Relaxed structures: HfNb2Mo3

In HfNb2Mo3, one Nb atom in 8 was replaced by Ti, Zr or Ta. All runs used one cell of 24 atoms, in which the atoms and the lattice relaxed.

HfNb2Mo3 (P4/mmm), relaxed in PBEsol:
{"group": "P4/mmm", "cell": {"a": 3.212, "c": 9.725}, "sites": [["Hf", "1a", 0, 0, 0], ["Mo", "1d", 0.5, 0.5, 0.5], ["Mo", "2h", 0.5, 0.5, 0.1762], ["Nb", "2g", 0, 0, 0.3351]]}

Ti substituting for Nb in HfNb2Mo3 (P4/mmm), 1 in 8, relaxed in r2SCAN:
{"group": "I4mm", "cell": {"a": 6.463, "c": 19.621}, "sites": [["Hf", "2a", 0, 0, 0.0017], ["Hf", "2a", 0, 0, 0.4995], ["Hf", "4b", 0, 0.5, 0.4999], ["Mo", "8c", 0.2492, 0.2492, 0.589], ["Mo", "8c", 0.2497, 0.2497, 0.7498], ["Mo", "8c", 0.2499, 0.2499, 0.9113], ["Nb", "2a", 0, 0, 0.331], ["Nb", "2a", 0, 0, 0.6674], ["Nb", "2a", 0, 0, 0.8328], ["Nb", "4b", 0, 0.5, 0.1675], ["Nb", "4b", 0, 0.5, 0.3324], ["Ti", "2a", 0, 0, 0.1675]]}

Ti substituting for Nb in HfNb2Mo3 (P4/mmm), 1 in 8, relaxed in PBEsol:
{"group": "I4mm", "cell": {"a": 6.414, "c": 19.423}, "sites": [["Hf", "2a", 0, 0, 0.0014], ["Hf", "2a", 0, 0, 0.4998], ["Hf", "4b", 0, 0.5, 0.4999], ["Mo", "8c", 0.2496, 0.2496, 0.5885], ["Mo", "8c", 0.2499, 0.2499, 0.7498], ["Mo", "8c", 0.25, 0.25, 0.9118], ["Nb", "2a", 0, 0, 0.3312], ["Nb", "2a", 0, 0, 0.6674], ["Nb", "2a", 0, 0, 0.8326], ["Nb", "4b", 0, 0.5, 0.1675], ["Nb", "4b", 0, 0.5, 0.3324], ["Ti", "2a", 0, 0, 0.1675]]}

Zr substituting for Nb in HfNb2Mo3 (P4/mmm), 1 in 8, relaxed in r2SCAN:
{"group": "I4mm", "cell": {"a": 6.492, "c": 19.689}, "sites": [["Hf", "2a", 0, 0, 0.4992], ["Hf", "2a", 0, 0, 0.9998], ["Hf", "4b", 0, 0.5, 0.5], ["Mo", "8c", 0.2461, 0.2461, 0.5877], ["Mo", "8c", 0.2471, 0.2471, 0.7509], ["Mo", "8c", 0.2499, 0.2499, 0.4115], ["Nb", "2a", 0, 0, 0.333], ["Nb", "2a", 0, 0, 0.6672], ["Nb", "2a", 0, 0, 0.8326], ["Nb", "4b", 0, 0.5, 0.1675], ["Nb", "4b", 0, 0.5, 0.3327], ["Zr", "2a", 0, 0, 0.1678]]}

Zr substituting for Nb in HfNb2Mo3 (P4/mmm), 1 in 8, relaxed in PBEsol:
{"group": "I4mm", "cell": {"a": 6.443, "c": 19.479}, "sites": [["Hf", "2a", 0, 0, 0.4993], ["Hf", "2a", 0, 0, 0.9997], ["Hf", "4b", 0, 0.5, 0.5], ["Mo", "8c", 0.2467, 0.2467, 0.5872], ["Mo", "8c", 0.2474, 0.2474, 0.7509], ["Mo", "8c", 0.2499, 0.2499, 0.4119], ["Nb", "2a", 0, 0, 0.333], ["Nb", "2a", 0, 0, 0.6673], ["Nb", "2a", 0, 0, 0.8327], ["Nb", "4b", 0, 0.5, 0.1675], ["Nb", "4b", 0, 0.5, 0.3326], ["Zr", "2a", 0, 0, 0.1677]]}

Ta substituting for Nb in HfNb2Mo3 (P4/mmm), 1 in 8, relaxed in r2SCAN:
{"group": "I4mm", "cell": {"a": 6.471, "c": 19.645}, "sites": [["Hf", "2a", 0, 0, 0.0007], ["Hf", "2a", 0, 0, 0.4997], ["Hf", "4b", 0, 0.5, 0.4999], ["Mo", "8c", 0.2496, 0.2496, 0.5885], ["Mo", "8c", 0.2498, 0.2498, 0.75], ["Mo", "8c", 0.2499, 0.2499, 0.9114], ["Nb", "2a", 0, 0, 0.332], ["Nb", "2a", 0, 0, 0.6675], ["Nb", "2a", 0, 0, 0.8326], ["Nb", "4b", 0, 0.5, 0.1675], ["Nb", "4b", 0, 0.5, 0.3325], ["Ta", "2a", 0, 0, 0.1676]]}

Ta substituting for Nb in HfNb2Mo3 (P4/mmm), 1 in 8, relaxed in PBEsol:
{"group": "I4mm", "cell": {"a": 6.425, "c": 19.444}, "sites": [["Hf", "2a", 0, 0, 0.0005], ["Hf", "2a", 0, 0, 0.4998], ["Hf", "4b", 0, 0.5, 0.4999], ["Mo", "8c", 0.2497, 0.2497, 0.588], ["Mo", "8c", 0.2498, 0.2498, 0.7501], ["Mo", "8c", 0.25, 0.25, 0.9119], ["Nb", "2a", 0, 0, 0.3321], ["Nb", "2a", 0, 0, 0.6675], ["Nb", "2a", 0, 0, 0.8326], ["Nb", "4b", 0, 0.5, 0.1675], ["Nb", "4b", 0, 0.5, 0.3325], ["Ta", "2a", 0, 0, 0.1676]]}
